Relaxed structures: In2Ga2SeTe3

Hydrostatic pressure was applied to In2Ga2SeTe3. The atoms and the lattice relaxed at each pressure.

In2Ga2SeTe3 (Fmm2), unstable to distortion according to a learned potential, relaxed in LDA (CP2K):
{"group": "Fmm2", "cell": {"a": 6.537, "b": 11.478, "c": 11.58}, "sites": [["Ga", "8d", 0.2428, 0, 0.9963], ["In", "8b", 0.25, 0.25, 0.2483], ["Se", "4a", 0, 0, 0.8373], ["Te", "4a", 0, 0, 0.179], ["Te", "8c", 0, 0.1768, 0.4973]]}

In2Ga2SeTe3 (Fmm2), at 1.5 GPa, relaxed in PBE (VASP):
{"group": "Fmm2", "cell": {"a": 6.64, "b": 11.656, "c": 11.77}, "sites": [["Ga", "8d", 0.243, 0, 0.9964], ["In", "8b", 0.25, 0.25, 0.248], ["Se", "4a", 0, 0, 0.8385], ["Te", "4a", 0, 0, 0.178], ["Te", "8c", 0, 0.1762, 0.4973]]}

In2Ga2SeTe3 (Fmm2), at 1.5 GPa, relaxed in LAK (VASP):
{"group": "Fmm2", "cell": {"a": 6.764, "b": 12.113, "c": 12.168}, "sites": [["Ga", "8d", 0.2432, 0, 0.9981], ["In", "8b", 0.25, 0.25, 0.2449], ["Se", "4a", 0, 0, 0.8487], ["Te", "4a", 0, 0, 0.1714], ["Te", "8c", 0, 0.1675, 0.4969]]}

In2Ga2SeTe3 (Fmm2), at 1.5 GPa, relaxed in LDA (CP2K):
{"group": "Fmm2", "cell": {"a": 6.487, "b": 11.288, "c": 11.387}, "sites": [["Ga", "8d", 0.2425, 0, 0.9959], ["In", "8b", 0.25, 0.25, 0.2488], ["Se", "4a", 0, 0, 0.8337], ["Te", "4a", 0, 0, 0.1817], ["Te", "8c", 0, 0.1795, 0.4976]]}

In2Ga2SeTe3 (Fmm2), at 3 GPa, relaxed in PBE (VASP):
{"group": "Fmm2", "cell": {"a": 6.583, "b": 11.443, "c": 11.558}, "sites": [["Ga", "8d", 0.2428, 0, 0.9961], ["In", "8b", 0.25, 0.25, 0.2484], ["Se", "4a", 0, 0, 0.8346], ["Te", "4a", 0, 0, 0.181], ["Te", "8c", 0, 0.1792, 0.4977]]}

In2Ga2SeTe3 (Fmm2), at 3 GPa, relaxed in LAK (VASP):
{"group": "Fmm2", "cell": {"a": 6.698, "b": 11.869, "c": 11.936}, "sites": [["Ga", "8d", 0.2426, 0, 0.9972], ["In", "8b", 0.25, 0.25, 0.2466], ["Se", "4a", 0, 0, 0.8442], ["Te", "4a", 0, 0, 0.1739], ["Te", "8c", 0, 0.1705, 0.4972]]}

In2Ga2SeTe3 (Fmm2), at 3 GPa, relaxed in LDA (CP2K):
{"group": "Fmm2", "cell": {"a": 6.458, "b": 11.12, "c": 11.207}, "sites": [["Ga", "8d", 0.2423, 0, 0.9953], ["In", "8b", 0.25, 0.25, 0.2494], ["Se", "4a", 0, 0, 0.8302], ["Te", "4a", 0, 0, 0.1839], ["Te", "8c", 0, 0.1817, 0.4983]]}

In2Ga2SeTe3 (Fmm2), at 4.5 GPa, relaxed in PBE (VASP):
{"group": "Fmm2", "cell": {"a": 6.539, "b": 11.265, "c": 11.382}, "sites": [["Ga", "8d", 0.2426, 0, 0.9958], ["In", "8b", 0.25, 0.25, 0.2487], ["Se", "4a", 0, 0, 0.8314], ["Te", "4a", 0, 0, 0.1837], ["Te", "8c", 0, 0.1817, 0.4979]]}

In2Ga2SeTe3 (Fmm2), at 4.5 GPa, relaxed in LAK (VASP):
{"group": "Fmm2", "cell": {"a": 6.641, "b": 11.691, "c": 11.739}, "sites": [["Ga", "8d", 0.2427, 0, 0.9977], ["In", "8b", 0.25, 0.25, 0.2458], ["Se", "4a", 0, 0, 0.8418], ["Te", "4a", 0, 0, 0.1771], ["Te", "8c", 0, 0.173, 0.4971]]}

In2Ga2SeTe3 (Fmm2), at 4.5 GPa, relaxed in LDA (CP2K):
{"group": "Fmm2", "cell": {"a": 6.497, "b": 10.925, "c": 10.941}, "sites": [["Ga", "8d", 0.243, 0, 0.9935], ["In", "8b", 0.25, 0.25, 0.2513], ["Se", "4a", 0, 0, 0.8247], ["Te", "4a", 0, 0, 0.1851], ["Te", "8c", 0, 0.1852, 0.5003]]}

In2Ga2SeTe3 (Fmm2), at 6 GPa, relaxed in PBE (VASP):
{"group": "Fmm2", "cell": {"a": 6.58, "b": 11.043, "c": 11.084}, "sites": [["Ga", "8d", 0.2433, 0, 0.994], ["In", "8b", 0.25, 0.25, 0.2505], ["Se", "4a", 0, 0, 0.8254], ["Te", "4a", 0, 0, 0.1858], ["Te", "8c", 0, 0.1856, 0.4998]]}

In2Ga2SeTe3 (Fmm2), at 6 GPa, relaxed in LAK (VASP):
{"group": "Fmm2", "cell": {"a": 6.594, "b": 11.5, "c": 11.553}, "sites": [["Ga", "8d", 0.2427, 0, 0.9971], ["In", "8b", 0.25, 0.25, 0.247], ["Se", "4a", 0, 0, 0.8382], ["Te", "4a", 0, 0, 0.1793], ["Te", "8c", 0, 0.1757, 0.4972]]}

In2Ga2SeTe3 (Fmm2), at 6 GPa, relaxed in LDA (CP2K):
{"group": "Fmm2", "cell": {"a": 6.469, "b": 10.807, "c": 10.825}, "sites": [["Ga", "8d", 0.2429, 0, 0.9931], ["In", "8b", 0.25, 0.25, 0.2516], ["Se", "4a", 0, 0, 0.8223], ["Te", "4a", 0, 0, 0.1868], ["Te", "8c", 0, 0.1869, 0.5008]]}
